MgCdZnO3 (Imm2)

The starting structure is that of ZnO (F-43m), with 1/3 of the Zn replaced by Cd and 1/3 of the Zn replaced by Mg in one ordered arrangement.

We optimised the atoms and lattice with plane-wave PBEsol in Quantum ESPRESSO, keeping the symmetry. We then ran the hybrid HSE06@PBE (GPAW) on the result. For comparison we relaxed it with the machine-learned potential MACE-MPA-0.

Computing times, on virtual CPUs of a shared server
Method | k-points | One run
PBEsol (Quantum ESPRESSO) | 8×8×8 | 1.8 min on 4 CPUs
HSE06@PBE (GPAW) | 5×5×5 | not given
MACE-MPA-0 | n/a | under 1 s on 1 CPU
One run is the wall time to compute the 6-atom cell from scratch, at fixed geometry with those k-points, plus any analysis of its bands, orbitals and charges, which differs between methods.

The crystal is orthorhombic (Imm2). Its primitive cell in fractional coordinates:
a, b, c = 3.338, 3.328, 7.483 Å; α, β, γ = 102.85°, 77.11°, 90°
O 0.9007 0.5993 0.1986
O 0.2495 0.2505 0.501
O 0.5996 0.9004 0.8009
Mg 0.6747 0.3253 0.6507
Zn 0.3254 0.6746 0.3493
Cd 0.0002 0.9998 0.9996

Mg has 4 O at 1.98 Å; Zn has 4 O at 1.98 Å; Cd has 4 O at 2.18 to 2.19 Å.

At 0 K, PBEsol finds no imaginary vibration at the zone centre.

Band gap (eV): PBEsol gives 0.71, HSE06@PBE gives 2.31
Formation energy (eV/atom): PBEsol gives −1.693, MACE-MPA-0 gives −1.807
Volume per atom (Å³): PBEsol gives 13.15, MACE-MPA-0 gives 13.71
Bulk modulus (GPa): PBEsol gives 122, MACE-MPA-0 gives 105
Shear modulus (GPa): PBEsol gives 30, MACE-MPA-0 gives 31
Debye temperature from elasticity (K): PBEsol gives 340, MACE-MPA-0 gives 349
Highest TO phonon at Γ (cm⁻¹): PBEsol gives 548, MACE-MPA-0 gives 534

In PBEsol the gap is direct; the valence edge is mainly O p.